Relaxed structures: In2Ga2SnO8

One point defect at a time was put into In2Ga2SnO8: O vacancy (next to 3 Ga and 1 In); In-on-Ga antisite. The perfect cell has 39 atoms. Its lattice was held, and the atoms relaxed.

In2Ga2SnO8 (C2/m), relaxed in r2SCAN:
{"group": "C2/m", "cell": {"a": 11.661, "b": 3.164, "c": 10.195, "beta": 122.97}, "sites": [["Ga", "4i", 0.2439, 0, 0.6226], ["In", "4i", 0.0429, 0.5, 0.7351], ["O", "4i", 0.0983, 0.5, 0.9675], ["O", "4i", 0.1247, 0, 0.2433], ["O", "4i", 0.1381, 0, 0.7081], ["O", "4i", 0.1497, 0.5, 0.4793], ["Sn", "2a", 0, 0, 0]]}

In2Ga2SnO8 (C2/m), relaxed in PBEsol:
{"group": "C2/m", "cell": {"a": 11.699, "b": 3.17, "c": 10.188, "beta": 122.9}, "sites": [["Ga", "4i", 0.2443, 0, 0.6234], ["In", "4i", 0.0422, 0.5, 0.734], ["O", "4i", 0.0983, 0.5, 0.9669], ["O", "4i", 0.1257, 0, 0.244], ["O", "4i", 0.1386, 0, 0.7096], ["O", "4i", 0.1499, 0.5, 0.4797], ["Sn", "2a", 0, 0, 0]]}

In2Ga2SnO8 (C2/m), relaxed in r2SCAN+rVV10:
{"group": "C2/m", "cell": {"a": 11.495, "b": 3.152, "c": 10.226, "beta": 123.09}, "sites": [["Ga", "4i", 0.2422, 0, 0.62], ["In", "4i", 0.0448, 0.5, 0.7397], ["O", "4i", 0.1031, 0.5, 0.9728], ["O", "4i", 0.1201, 0, 0.2437], ["O", "4i", 0.1404, 0, 0.7105], ["O", "4i", 0.1484, 0.5, 0.4796], ["Sn", "2a", 0, 0, 0]]}

In2Ga2SnO8 (C2/m), relaxed in HSE06 (doubtful: it relaxed to a cell whose proportions differ from the given one's by over 8%):
{"group": "C2/m", "cell": {"a": 12.426, "b": 3.196, "c": 10.028, "beta": 124.43}, "sites": [["Ga", "4i", 0.2497, 0, 0.6325], ["In", "4i", 0.0439, 0.5, 0.7185], ["O", "4i", 0.076, 0.5, 0.943], ["O", "4i", 0.1265, 0, 0.6885], ["O", "4i", 0.1517, 0, 0.2356], ["O", "4i", 0.152, 0.5, 0.4687], ["Sn", "2a", 0, 0, 0]]}

A neutral O vacancy (next to 3 Ga and 1 In) in In2Ga2SnO8 (C2/m), 39-atom cell, relaxed in r2SCAN:
38
Lattice="5.8287 4.7463 -0.1423 -5.8287 4.7463 0.1423 0.491 4.7463 8.5443" pbc="T T T"
Sn -5.78 4.746 0.181
O -1.329 4.746 0.339
O -1.262 1.57 0.398
O -1.262 7.922 0.398
O 0.211 3.202 2.066
O 0.211 6.291 2.066
O 0.351 9.493 2.131
In 3.885 6.326 2.207
In -1.885 4.746 2.327
In -1.944 7.913 2.349
O 2.637 4.746 2.412
O 2.698 7.929 2.588
O -3.13 6.31 2.73
Ga 0.932 7.788 3.104
Ga -4.896 6.451 3.246
Ga 0.99 4.746 3.276
O 5.092 6.277 3.945
O -0.796 4.746 4.133
O -0.737 7.962 4.087
O 1.302 6.319 4.454
O -4.527 7.919 4.596
Ga 5.339 7.943 5.273
Ga -0.49 6.296 5.416
Ga -0.472 9.493 5.389
In 2.206 9.493 5.725
O 3.605 7.975 5.914
O -2.223 6.264 6.056
O -2.196 9.493 6.06
In 2.441 6.36 6.26
In -3.388 7.878 6.402
O 0.342 4.746 6.511
O 0.153 7.793 6.503
O 0.153 11.192 6.503
O 1.738 9.493 8.006
O 1.845 6.34 8.261
O 1.845 12.645 8.261
Sn 0.513 7.929 8.517
Sn 0.513 11.056 8.517

A neutral O vacancy (next to 3 Ga and 1 In) in In2Ga2SnO8 (C2/m), 39-atom cell, relaxed in PBEsol:
38
Lattice="5.8479 4.7556 -0.1314 -5.8479 4.7556 0.1314 0.5085 4.7556 8.5449" pbc="T T T"
Sn -5.8 4.756 0.166
O -1.335 4.756 0.342
O -1.268 1.575 0.396
O -1.268 7.937 0.396
O 0.221 3.208 2.072
O 0.221 6.303 2.072
O 0.364 9.511 2.135
In 3.91 6.336 2.223
In -1.885 4.756 2.333
O 2.653 4.756 2.399
In -1.937 7.931 2.355
O 2.721 7.942 2.594
O -3.127 6.325 2.725
Ga 0.946 7.809 3.103
Ga -4.902 6.457 3.234
Ga 1 4.756 3.268
O 5.119 6.283 3.962
O -0.791 4.756 4.133
O -0.729 7.984 4.094
O 1.311 6.334 4.453
O -4.537 7.933 4.584
Ga 5.364 7.956 5.282
Ga -0.484 6.311 5.413
Ga -0.478 9.511 5.406
In 2.223 9.511 5.733
O 3.626 7.992 5.931
O -2.222 6.275 6.062
O -2.208 9.511 6.065
In 2.452 6.376 6.252
In -3.396 7.891 6.383
O 0.349 4.756 6.504
O 0.165 7.828 6.493
O 0.165 11.194 6.493
O 1.764 9.511 8.003
O 1.867 6.354 8.256
O 1.867 12.668 8.256
Sn 0.532 7.946 8.52
Sn 0.532 11.076 8.52

A neutral O vacancy (next to 3 Ga and 1 In) in In2Ga2SnO8 (C2/m), 39-atom cell, relaxed in r2SCAN+rVV10:
38
Lattice="5.7448 4.7273 -0.1787 -5.7448 4.7273 0.1787 0.4308 4.7273 8.5584" pbc="T T T"
Sn -5.693 4.727 0.221
O -1.33 4.727 0.3
O -1.274 1.564 0.354
O -1.274 7.891 0.354
O 0.133 3.184 2.076
O 0.133 6.271 2.076
In 3.808 6.305 2.135
O 0.256 9.455 2.152
In -1.861 4.727 2.302
In -1.937 7.877 2.314
O 2.559 4.727 2.352
O 2.633 7.906 2.56
O -3.112 6.276 2.739
Ga 0.894 7.757 3.128
Ga 0.966 4.727 3.3
Ga -4.851 6.425 3.307
O 4.959 6.267 3.927
O -0.786 7.915 4.106
O -0.827 4.727 4.157
O 1.28 6.293 4.442
O -4.465 7.888 4.621
Ga 5.222 7.908 5.228
Ga -0.523 6.274 5.407
Ga -0.507 9.455 5.352
In 2.128 9.455 5.751
O 3.523 7.941 5.94
O -2.222 6.241 6.118
O -2.178 9.455 6.123
In 2.352 6.33 6.306
O 0.375 4.727 6.518
O 0.199 7.721 6.504
In -3.393 7.852 6.484
O 0.199 11.188 6.504
O 1.693 9.455 8.038
O 1.808 6.31 8.334
O 1.808 12.599 8.334
Sn 0.46 7.894 8.531
Sn 0.46 11.015 8.531

A neutral In-on-Ga antisite in In2Ga2SnO8 (C2/m), 39-atom cell, relaxed in r2SCAN:
39
Lattice="5.8287 4.7463 -0.1423 -5.8287 4.7463 0.1423 0.491 4.7463 8.5443" pbc="T T T"
Sn -0.002 3.164 0.023
Sn 0.032 6.318 0.02
Sn -5.797 4.756 0.163
O -1.318 1.577 0.308
O -1.318 4.752 0.308
O -1.289 7.91 0.266
O 0.129 3.164 2.106
O 0.169 6.362 2.069
O 0.169 9.459 2.069
In 3.904 6.323 2.151
In -1.924 4.752 2.293
In -1.916 7.91 2.271
O 2.657 4.741 2.397
O 2.672 7.91 2.419
O -3.172 6.333 2.539
Ga 0.985 4.755 3.198
Ga 0.981 7.91 3.189
Ga -4.843 6.32 3.341
O 5.017 6.24 3.932
O -0.812 4.835 4.074
O -0.845 7.91 4.111
O 1.307 6.345 4.393
O 1.307 9.475 4.393
O -4.428 7.91 4.535
Ga -0.495 6.366 5.306
In 5.309 7.91 5.278
Ga -0.495 9.455 5.306
O -2.158 6.279 6.124
O 3.48 7.91 6.099
O -2.158 9.542 6.124
In 2.298 6.291 6.266
In 2.298 9.53 6.266
In -3.325 7.91 6.351
O 0.408 4.874 6.49
O 0.31 7.91 6.473
O 0.408 10.947 6.49
O 1.82 12.657 8.182
O 1.822 6.346 8.308
O 1.822 9.474 8.308

A neutral In-on-Ga antisite in In2Ga2SnO8 (C2/m), 39-atom cell, relaxed in PBEsol:
39
Lattice="5.8479 4.7556 -0.1314 -5.8479 4.7556 0.1314 0.5085 4.7556 8.5449" pbc="T T T"
Sn -0.002 3.17 0.022
Sn 0.032 6.33 0.021
Sn -5.816 4.766 0.152
O -1.325 1.579 0.309
O -1.325 4.762 0.309
O -1.295 7.926 0.273
O 0.137 3.17 2.111
O 0.18 6.371 2.077
O 0.18 9.481 2.077
In 3.923 6.336 2.166
In -1.925 4.761 2.297
In -1.917 7.926 2.279
O 2.671 4.751 2.386
O 2.687 7.926 2.411
O -3.177 6.345 2.517
Ga 0.992 4.765 3.192
Ga 0.99 7.926 3.186
Ga -4.855 6.331 3.323
O 5.038 6.252 3.945
O -0.81 4.844 4.077
O -0.84 7.926 4.112
O 1.321 6.357 4.393
O 1.321 9.495 4.393
O -4.435 7.926 4.519
Ga -0.486 6.378 5.314
In 5.337 7.926 5.289
Ga -0.486 9.474 5.314
O -2.156 6.293 6.135
O 3.51 7.926 6.127
O -2.156 9.558 6.135
In 2.318 6.305 6.261
In -3.332 7.926 6.333
In 2.318 9.547 6.261
O 0.416 4.884 6.485
O 0.319 7.926 6.467
O 0.416 10.968 6.485
O 1.842 12.682 8.18
O 1.848 6.359 8.305
O 1.848 9.493 8.305

A neutral In-on-Ga antisite in In2Ga2SnO8 (C2/m), 39-atom cell, relaxed in r2SCAN+rVV10:
39
Lattice="5.7448 4.7273 -0.1787 -5.7448 4.7273 0.1787 0.4308 4.7273 8.5584" pbc="T T T"
Sn -0.006 3.152 0.019
Sn 0.03 6.295 0.02
Sn -5.715 4.735 0.199
O -1.296 7.879 0.242
O -1.329 1.569 0.272
O -1.329 4.734 0.272
O 0.062 3.152 2.109
O 0.105 6.335 2.077
In 3.837 6.298 2.09
O 0.105 9.423 2.077
In -1.907 4.732 2.269
In -1.903 7.879 2.255
O 2.589 4.724 2.367
O 2.606 7.879 2.391
O -3.156 6.306 2.546
Ga 0.957 4.738 3.22
Ga 0.95 7.879 3.208
Ga -4.788 6.293 3.399
O 4.903 6.211 3.907
O -0.842 4.819 4.086
O -0.87 7.879 4.122
O 1.281 6.32 4.398
O 1.281 9.437 4.398
O -4.374 7.879 4.566
In 5.193 7.879 5.23
Ga -0.523 6.342 5.302
Ga -0.523 9.416 5.302
O 3.416 7.879 6.134
O -2.151 6.258 6.164
O -2.151 9.5 6.164
In 2.235 6.267 6.3
In 2.235 9.491 6.3
In -3.323 7.879 6.425
O 0.402 4.84 6.497
O 0.303 7.879 6.48
O 0.402 10.917 6.497
O 1.774 12.606 8.234
O 1.766 6.32 8.346
O 1.766 9.437 8.346

A neutral In-on-Ga antisite in In2Ga2SnO8 (C2/m), 39-atom cell, relaxed in HSE06 (doubtful: it relaxed to a cell whose proportions differ from the given one's by over 8%):
39
Lattice="6.2126 4.7938 -0.0651 -6.2126 4.7938 0.0651 0.6297 4.7938 8.2651" pbc="T T T"
Sn -0.009 3.196 0.016
Sn 0.03 6.379 0.022
Sn -6.182 4.807 0.087
O -1.244 7.99 0.444
O -1.269 1.593 0.473
O -1.269 4.799 0.473
O 0.58 6.413 1.947
O 0.58 9.566 1.947
O 0.496 3.196 1.981
In -2.125 4.801 2.328
In 4.088 6.385 2.263
In -2.12 7.99 2.311
O 2.893 4.79 2.478
O -3.32 6.396 2.543
O 2.924 7.99 2.55
Ga 1.072 4.803 3.014
Ga 1.08 7.99 3.041
Ga -5.14 6.382 3.079
O 5.477 6.302 3.79
O -0.736 4.883 3.855
O -0.763 7.99 3.886
O 1.358 6.409 4.34
O 1.358 9.57 4.34
O -4.745 7.99 4.381
Ga -0.449 6.425 5.205
In 5.743 7.99 5.205
Ga -0.449 9.554 5.205
O -2.275 6.352 5.752
O 3.775 7.99 5.768
O -2.275 9.627 5.752
In 2.628 6.358 5.957
In -3.414 7.99 5.967
In 2.628 9.621 5.957
O 0.184 4.932 6.333
O 0.095 7.99 6.311
O 0.184 11.047 6.333
O 1.891 12.783 7.751
O 1.921 6.414 7.876
O 1.921 9.565 7.876
